Crystal record: WMoP2Cl2 (P-6m2)

The starting structure is that of MoS2 (P6_3/mmc), with half of the Mo replaced by W and S replaced by equal parts of P and Cl in one ordered arrangement.

How was it computed?
VASP relaxed the cell in PBE+D3(BJ), with PBE PAW potentials (P, Cl, Mo_sv, W_sv), a 450 eV cutoff, Gaussian smearing of 0.1 eV.

Computing times, on virtual CPUs of a shared server
Method | k-points | One run
PBE+D3(BJ) (VASP) | 14×14×3 | 2.4 min on 1 CPU
r2SCAN+rVV10 (VASP) | 14×14×3 | 12 min on 1 CPU
One run is the wall time to compute the 6-atom cell from scratch, at fixed geometry with those k-points, plus any analysis of its bands, orbitals and charges, which differs between methods.

A machine-learned potential finds that this structure, once disturbed, distorts and gains at least 192 meV per atom. The density of states is a broadened average over interpolated bands, and can be 20% or more from the value at the Fermi level itself. The formation energy's elemental references include orthorhombic P.

Where are the atoms?
{"space_group": "P-6m2 (No. 187)", "abc_angstrom": [3.007, 3.007, 12.849], "angles": [90, 90, 120], "sites": [["P", "2i", 0.6667, 0.3333, 0.3637], ["Cl", "2h", 0.3333, 0.6667, 0.1427], ["Mo", "1d", 0.3333, 0.6667, 0.5], ["W", "1e", 0.6667, 0.3333, 0]]}

What does the calculation predict?
Method | Formation energy (eV/atom) | Volume per atom (Å³) | Density of states at E_F (states/eV per atom)
PBE+D3(BJ) | −0.048 | 16.77 | 0.67

It has no band gap in PBE+D3(BJ), and the states at the Fermi level are mainly W d and Mo d.